Relaxed structures: Ca2NiPd

In Ca2NiPd, a fraction x of the Pd atoms was replaced by Rh. Every composition used one cell of 12 atoms with 3 of these sites, and the atoms and the lattice relaxed.

Ca2NiPd (Immm), relaxed in r2SCAN (our DFT code) (doubtful: the k-mesh, or the interpolation on it, may be too coarse):
{"group": "Immm", "cell": {"a": 4.879, "b": 4.883, "c": 6.924}, "sites": [["Ca", "4j", 0, 0.5, 0.25], ["Ni", "2c", 0, 0, 0.5], ["Pd", "2a", 0, 0, 0]]}

Ca2NiPd (Immm), relaxed in PBEsol (our DFT code) (doubtful: the k-mesh, or the interpolation on it, may be too coarse):
{"group": "Immm", "cell": {"a": 4.828, "b": 4.832, "c": 6.855}, "sites": [["Ca", "4j", 0, 0.5, 0.25], ["Ni", "2c", 0, 0, 0.5], ["Pd", "2a", 0, 0, 0]]}

Ca2NiPd (Immm), relaxed in r2SCAN-L (VASP) (doubtful: the k-mesh, or the interpolation on it, may be too coarse):
{"group": "Immm", "cell": {"a": 4.9, "b": 4.905, "c": 6.944}, "sites": [["Ca", "4j", 0, 0.5, 0.25], ["Ni", "2c", 0, 0, 0.5], ["Pd", "2a", 0, 0, 0]]}

Ca2NiPd (Immm), relaxed in r2SCAN+rVV10 (our DFT code) (doubtful: the k-mesh, or the interpolation on it, may be too coarse):
{"group": "Immm", "cell": {"a": 4.852, "b": 4.855, "c": 6.888}, "sites": [["Ca", "4j", 0, 0.5, 0.25], ["Ni", "2c", 0, 0, 0.5], ["Pd", "2a", 0, 0, 0]]}

Ca2NiPd (Immm), relaxed in HSE06 (our DFT code) (doubtful: the k-mesh, or the interpolation on it, may be too coarse):
{"group": "Immm", "cell": {"a": 4.926, "b": 4.932, "c": 6.98}, "sites": [["Ca", "4j", 0, 0.5, 0.25], ["Ni", "2c", 0, 0, 0.5], ["Pd", "2a", 0, 0, 0]]}

Ca2NiPd (Immm), relaxed in HISS (our DFT code) (doubtful: the k-mesh, or the interpolation on it, may be too coarse):
{"group": "Immm", "cell": {"a": 4.935, "b": 4.944, "c": 6.987}, "sites": [["Ca", "4j", 0, 0.5, 0.25], ["Ni", "2c", 0, 0, 0.5], ["Pd", "2a", 0, 0, 0]]}

Ca2NiPd (started in Immm), relaxed in LDA (SIESTA) (doubtful: the k-mesh, or the interpolation on it, may be too coarse):
{"group": "I4/mmm", "cell": {"a": 4.725, "c": 6.704}, "sites": [["Ca", "4d", 0, 0.5, 0.25], ["Ni", "2b", 0, 0, 0.5], ["Pd", "2a", 0, 0, 0]]}

Ca6Ni3Pd2Rh (Immm), relaxed in PBEsol (our DFT code) (doubtful: the k-mesh, or the interpolation on it, may be too coarse):
{"group": "Immm", "cell": {"a": 4.826, "b": 6.757, "c": 14.451}, "sites": [["Ca", "4h", 0, 0.2543, 0.5], ["Ca", "8l", 0, 0.2479, 0.1649], ["Ni", "2d", 0, 0.5, 0], ["Ni", "4j", 0, 0.5, 0.3336], ["Pd", "4i", 0, 0, 0.3327], ["Rh", "2a", 0, 0, 0]]}

Ca6Ni3Pd2Rh (Immm), relaxed in r2SCAN-L (VASP) (doubtful: the k-mesh, or the interpolation on it, may be too coarse):
{"group": "Immm", "cell": {"a": 4.896, "b": 6.866, "c": 14.654}, "sites": [["Ca", "4h", 0, 0.2544, 0.5], ["Ca", "8l", 0, 0.2478, 0.1649], ["Ni", "2d", 0, 0.5, 0], ["Ni", "4j", 0, 0.5, 0.3336], ["Pd", "4i", 0, 0, 0.3327], ["Rh", "2a", 0, 0, 0]]}

Ca6Ni3Pd2Rh (Immm), relaxed in r2SCAN+rVV10 (our DFT code) (doubtful: the k-mesh, or the interpolation on it, may be too coarse):
{"group": "Immm", "cell": {"a": 4.847, "b": 6.801, "c": 14.51}, "sites": [["Ca", "4h", 0, 0.2542, 0.5], ["Ca", "8l", 0, 0.2479, 0.165], ["Ni", "2d", 0, 0.5, 0], ["Ni", "4j", 0, 0.5, 0.3337], ["Pd", "4i", 0, 0, 0.3327], ["Rh", "2a", 0, 0, 0]]}

Ca6Ni3Pd2Rh (Immm), relaxed in HSE06 (our DFT code) (doubtful: the k-mesh, or the interpolation on it, may be too coarse):
{"group": "Immm", "cell": {"a": 4.917, "b": 6.893, "c": 14.687}, "sites": [["Ca", "4h", 0, 0.2553, 0.5], ["Ca", "8l", 0, 0.2474, 0.1646], ["Ni", "2d", 0, 0.5, 0], ["Ni", "4j", 0, 0.5, 0.3339], ["Pd", "4i", 0, 0, 0.3324], ["Rh", "2a", 0, 0, 0]]}

Ca6Ni3Pd2Rh (Immm), relaxed in HISS (our DFT code) (doubtful: the k-mesh, or the interpolation on it, may be too coarse):
{"group": "Immm", "cell": {"a": 4.922, "b": 6.897, "c": 14.693}, "sites": [["Ca", "4h", 0, 0.2556, 0.5], ["Ca", "8l", 0, 0.2473, 0.1643], ["Ni", "2d", 0, 0.5, 0], ["Ni", "4j", 0, 0.5, 0.3341], ["Pd", "4i", 0, 0, 0.3323], ["Rh", "2a", 0, 0, 0]]}

Ca6Ni3Pd2Rh (Immm), relaxed in LDA (SIESTA) (doubtful: the k-mesh, or the interpolation on it, may be too coarse):
{"group": "Immm", "cell": {"a": 4.72, "b": 6.608, "c": 14.138}, "sites": [["Ca", "4h", 0, 0.2539, 0.5], ["Ca", "8l", 0, 0.2481, 0.165], ["Ni", "2d", 0, 0.5, 0], ["Ni", "4j", 0, 0.5, 0.3342], ["Pd", "4i", 0, 0, 0.3329], ["Rh", "2a", 0, 0, 0]]}

Ca6Ni3PdRh2 (Immm), relaxed in PBEsol (our DFT code) (doubtful: the k-mesh, or the interpolation on it, may be too coarse):
{"group": "Immm", "cell": {"a": 4.761, "b": 6.806, "c": 14.276}, "sites": [["Ca", "4h", 0, 0.2458, 0.5], ["Ca", "8l", 0, 0.252, 0.1683], ["Ni", "2d", 0, 0.5, 0], ["Ni", "4j", 0, 0.5, 0.3325], ["Pd", "2a", 0, 0, 0], ["Rh", "4i", 0, 0, 0.334]]}

Ca6Ni3PdRh2 (Immm), relaxed in r2SCAN+rVV10 (our DFT code) (doubtful: the k-mesh, or the interpolation on it, may be too coarse):
{"group": "Immm", "cell": {"a": 4.792, "b": 6.823, "c": 14.362}, "sites": [["Ca", "4h", 0, 0.2459, 0.5], ["Ca", "8l", 0, 0.252, 0.1683], ["Ni", "2d", 0, 0.5, 0], ["Ni", "4j", 0, 0.5, 0.3326], ["Pd", "2a", 0, 0, 0], ["Rh", "4i", 0, 0, 0.334]]}

Ca6Ni3PdRh2 (Immm), relaxed in LDA (SIESTA) (doubtful: the k-mesh, or the interpolation on it, may be too coarse):
{"group": "Immm", "cell": {"a": 4.68, "b": 6.595, "c": 14.025}, "sites": [["Ca", "4h", 0, 0.2463, 0.5], ["Ca", "8l", 0, 0.2518, 0.1683], ["Ni", "2d", 0, 0.5, 0], ["Ni", "4j", 0, 0.5, 0.3322], ["Pd", "2a", 0, 0, 0], ["Rh", "4i", 0, 0, 0.334]]}

Ca2NiRh (Immm), relaxed in r2SCAN (our DFT code) (doubtful: the k-mesh, or the interpolation on it, may be too coarse):
{"group": "Immm", "cell": {"a": 4.783, "b": 4.792, "c": 6.81}, "sites": [["Ca", "4j", 0, 0.5, 0.25], ["Ni", "2c", 0, 0, 0.5], ["Rh", "2a", 0, 0, 0]]}

Ca2NiRh (Immm), relaxed in PBEsol (our DFT code) (doubtful: the k-mesh, or the interpolation on it, may be too coarse):
{"group": "Immm", "cell": {"a": 4.735, "b": 4.743, "c": 6.737}, "sites": [["Ca", "4j", 0, 0.5, 0.25], ["Ni", "2c", 0, 0, 0.5], ["Rh", "2a", 0, 0, 0]]}

Ca2NiRh (Immm), relaxed in r2SCAN+rVV10 (our DFT code) (doubtful: the k-mesh, or the interpolation on it, may be too coarse):
{"group": "Immm", "cell": {"a": 4.758, "b": 4.766, "c": 6.773}, "sites": [["Ca", "4j", 0, 0.5, 0.25], ["Ni", "2c", 0, 0, 0.5], ["Rh", "2a", 0, 0, 0]]}

Ca2NiRh (started in Immm), relaxed in LDA (SIESTA) (doubtful: the k-mesh, or the interpolation on it, may be too coarse):
{"group": "I4/mmm", "cell": {"a": 4.639, "c": 6.582}, "sites": [["Ca", "4d", 0, 0.5, 0.25], ["Ni", "2b", 0, 0, 0.5], ["Rh", "2a", 0, 0, 0]]}
